Relaxed structures: La8Al2Sb2SeS3

In La8Al2Sb2SeS3, every Al atom was replaced by Sc, As or Y. Each began in the structure of La8Al2Sb2SeS3, and the atoms and the lattice relaxed within its symmetry.

La8Al2Sb2SeS3 (C2/m), relaxed in PBEsol:
{"group": "C2/m", "cell": {"a": 14.941, "b": 8.533, "c": 8.794, "beta": 124.94}, "sites": [["Al", "2a", 0, 0, 0], ["Al", "2b", 0, 0.5, 0], ["La", "4i", 0.2428, 0, 0.7271], ["La", "4i", 0.2468, 0.5, 0.7315], ["La", "8j", 0.0076, 0.2458, 0.27], ["S", "2c", 0, 0, 0.5], ["S", "4f", 0.25, 0.25, 0.5], ["Sb", "4e", 0.25, 0.25, 0], ["Se", "2d", 0, 0.5, 0.5]]}

La8Al2Sb2SeS3 (C2/m), relaxed in HISS:
{"group": "C2/m", "cell": {"a": 15.32, "b": 8.609, "c": 8.943, "beta": 125.54}, "sites": [["Al", "2a", 0, 0, 0], ["Al", "2b", 0, 0.5, 0], ["La", "4i", 0.2472, 0, 0.7346], ["La", "4i", 0.2496, 0, 0.2618], ["La", "8j", 0.0055, 0.2462, 0.2638], ["S", "2c", 0, 0, 0.5], ["S", "4f", 0.25, 0.25, 0.5], ["Sb", "4e", 0.25, 0.25, 0], ["Se", "2d", 0, 0.5, 0.5]]}

La8Sc2Sb2SeS3 (C2/m), unstable to distortion according to a learned potential, relaxed in PBEsol:
{"group": "C2/m", "cell": {"a": 13.28, "b": 8.346, "c": 9.09, "beta": 115.46}, "sites": [["La", "4i", 0.2307, 0, 0.7154], ["La", "4i", 0.2359, 0.5, 0.722], ["La", "8j", 0.0147, 0.2441, 0.2887], ["S", "2c", 0, 0, 0.5], ["S", "4f", 0.25, 0.25, 0.5], ["Sb", "4e", 0.25, 0.25, 0], ["Sc", "2a", 0, 0, 0], ["Sc", "2b", 0, 0.5, 0], ["Se", "2d", 0, 0.5, 0.5]]}

La8Sc2Sb2SeS3 (C2/m), unstable to distortion according to a learned potential, relaxed in HSE06:
{"group": "C2/m", "cell": {"a": 13.69, "b": 8.413, "c": 9.288, "beta": 116.95}, "sites": [["La", "4i", 0.2323, 0, 0.7193], ["La", "4i", 0.237, 0.5, 0.7254], ["La", "8j", 0.0143, 0.245, 0.2874], ["S", "2c", 0, 0, 0.5], ["S", "4f", 0.25, 0.25, 0.5], ["Sb", "4e", 0.25, 0.25, 0], ["Sc", "2a", 0, 0, 0], ["Sc", "2b", 0, 0.5, 0], ["Se", "2d", 0, 0.5, 0.5]]}

La8Sc2Sb2SeS3 (C2/m), unstable to distortion according to a learned potential, relaxed in HISS:
{"group": "C2/m", "cell": {"a": 13.767, "b": 8.421, "c": 9.32, "beta": 117.2}, "sites": [["La", "4i", 0.2329, 0, 0.7201], ["La", "4i", 0.2374, 0.5, 0.726], ["La", "8j", 0.0144, 0.2452, 0.287], ["S", "2c", 0, 0, 0.5], ["S", "4f", 0.25, 0.25, 0.5], ["Sb", "4e", 0.25, 0.25, 0], ["Sc", "2a", 0, 0, 0], ["Sc", "2b", 0, 0.5, 0], ["Se", "2d", 0, 0.5, 0.5]]}

La8As2Sb2SeS3 (C2/m), relaxed in PBEsol:
{"group": "C2/m", "cell": {"a": 14.766, "b": 8.614, "c": 8.578, "beta": 124.58}, "sites": [["As", "2a", 0, 0, 0], ["As", "2b", 0, 0.5, 0], ["La", "4i", 0.2476, 0, 0.2318], ["La", "4i", 0.2491, 0, 0.7645], ["La", "8j", 0.0075, 0.2467, 0.7589], ["S", "2c", 0, 0, 0.5], ["S", "4e", 0.25, 0.25, 0], ["Sb", "4f", 0.25, 0.25, 0.5], ["Se", "2d", 0, 0.5, 0.5]]}

La8As2Sb2SeS3 (C2/m), relaxed in HSE06:
{"group": "C2/m", "cell": {"a": 14.922, "b": 8.704, "c": 8.67, "beta": 124.57}, "sites": [["As", "2a", 0, 0, 0], ["As", "2b", 0, 0.5, 0], ["La", "4i", 0.2467, 0, 0.2323], ["La", "4i", 0.2499, 0.5, 0.236], ["La", "8j", 0.0068, 0.2468, 0.7599], ["S", "2c", 0, 0, 0.5], ["S", "4e", 0.25, 0.25, 0], ["Sb", "4f", 0.25, 0.25, 0.5], ["Se", "2d", 0, 0.5, 0.5]]}

La8As2Sb2SeS3 (C2/m), relaxed in HISS:
{"group": "C2/m", "cell": {"a": 14.936, "b": 8.711, "c": 8.677, "beta": 124.59}, "sites": [["As", "2a", 0, 0, 0], ["As", "2b", 0, 0.5, 0], ["La", "4i", 0.2465, 0, 0.2326], ["La", "4i", 0.2497, 0.5, 0.2363], ["La", "8j", 0.0065, 0.2468, 0.7601], ["S", "2c", 0, 0, 0.5], ["S", "4e", 0.25, 0.25, 0], ["Sb", "4f", 0.25, 0.25, 0.5], ["Se", "2d", 0, 0.5, 0.5]]}

La8Y2Sb2SeS3 (C2/m), unstable to distortion according to a learned potential, relaxed in PBEsol:
{"group": "C2/m", "cell": {"a": 13.087, "b": 8.276, "c": 9.358, "beta": 113.94}, "sites": [["La", "4i", 0.2279, 0, 0.7104], ["La", "4i", 0.2327, 0.5, 0.7171], ["La", "8j", 0.018, 0.2437, 0.3004], ["S", "2c", 0, 0, 0.5], ["S", "4f", 0.25, 0.25, 0.5], ["Sb", "4e", 0.25, 0.25, 0], ["Se", "2d", 0, 0.5, 0.5], ["Y", "2a", 0, 0, 0], ["Y", "2b", 0, 0.5, 0]]}

La8Y2Sb2SeS3 (C2/m), unstable to distortion according to a learned potential, relaxed in HSE06:
{"group": "C2/m", "cell": {"a": 13.481, "b": 8.319, "c": 9.684, "beta": 116.27}, "sites": [["La", "4i", 0.2318, 0, 0.7146], ["La", "4i", 0.2362, 0.5, 0.7205], ["La", "8j", 0.0174, 0.2442, 0.3048], ["S", "2c", 0, 0, 0.5], ["S", "4f", 0.25, 0.25, 0.5], ["Sb", "4e", 0.25, 0.25, 0], ["Se", "2d", 0, 0.5, 0.5], ["Y", "2a", 0, 0, 0], ["Y", "2b", 0, 0.5, 0]]}

La8Y2Sb2SeS3 (C2/m), unstable to distortion according to a learned potential, relaxed in HISS:
{"group": "C2/m", "cell": {"a": 13.531, "b": 8.339, "c": 9.708, "beta": 116.4}, "sites": [["La", "4i", 0.2322, 0, 0.7166], ["La", "4i", 0.2363, 0.5, 0.722], ["La", "8j", 0.0175, 0.2446, 0.3041], ["S", "2c", 0, 0, 0.5], ["S", "4f", 0.25, 0.25, 0.5], ["Sb", "4e", 0.25, 0.25, 0], ["Se", "2d", 0, 0.5, 0.5], ["Y", "2a", 0, 0, 0], ["Y", "2b", 0, 0.5, 0]]}

La8Sc2Sb2SeS3 (C2/m), held on the lattice of La8Al2Sb2SeS3, relaxed in r2SCAN:
{"group": "C2/m", "cell": {"a": 15.342, "b": 8.663, "c": 8.95, "beta": 125.5}, "sites": [["La", "4i", 0.2376, 0, 0.7183], ["La", "4i", 0.2432, 0.5, 0.7237], ["La", "8j", 0.0094, 0.2443, 0.28], ["S", "2c", 0, 0, 0.5], ["S", "4f", 0.25, 0.25, 0.5], ["Sb", "4e", 0.25, 0.25, 0], ["Sc", "2a", 0, 0, 0], ["Sc", "2b", 0, 0.5, 0], ["Se", "2d", 0, 0.5, 0.5]]}

La8Sc2Sb2SeS3 (C2/m), held on the lattice of La8Al2Sb2SeS3, relaxed in PBEsol:
{"group": "C2/m", "cell": {"a": 14.941, "b": 8.533, "c": 8.794, "beta": 124.94}, "sites": [["La", "4i", 0.2348, 0, 0.714], ["La", "4i", 0.2407, 0.5, 0.7196], ["La", "8j", 0.0109, 0.2438, 0.285], ["S", "2c", 0, 0, 0.5], ["S", "4f", 0.25, 0.25, 0.5], ["Sb", "4e", 0.25, 0.25, 0], ["Sc", "2a", 0, 0, 0], ["Sc", "2b", 0, 0.5, 0], ["Se", "2d", 0, 0.5, 0.5]]}

La8Sc2Sb2SeS3 (C2/m), held on the lattice of La8Al2Sb2SeS3, relaxed in HSE06:
{"group": "C2/m", "cell": {"a": 15.271, "b": 8.61, "c": 8.92, "beta": 125.47}, "sites": [["La", "4i", 0.2343, 0, 0.7141], ["La", "4i", 0.24, 0.5, 0.7195], ["La", "8j", 0.0092, 0.2443, 0.2821], ["S", "2c", 0, 0, 0.5], ["S", "4f", 0.25, 0.25, 0.5], ["Sb", "4e", 0.25, 0.25, 0], ["Sc", "2a", 0, 0, 0], ["Sc", "2b", 0, 0.5, 0], ["Se", "2d", 0, 0.5, 0.5]]}

La8Sc2Sb2SeS3 (C2/m), held on the lattice of La8Al2Sb2SeS3, relaxed in HISS:
{"group": "C2/m", "cell": {"a": 15.32, "b": 8.61, "c": 8.941, "beta": 125.53}, "sites": [["La", "4i", 0.234, 0, 0.714], ["La", "4i", 0.2397, 0.5, 0.7196], ["La", "8j", 0.009, 0.2445, 0.2811], ["S", "2c", 0, 0, 0.5], ["S", "4f", 0.25, 0.25, 0.5], ["Sb", "4e", 0.25, 0.25, 0], ["Sc", "2a", 0, 0, 0], ["Sc", "2b", 0, 0.5, 0], ["Se", "2d", 0, 0.5, 0.5]]}
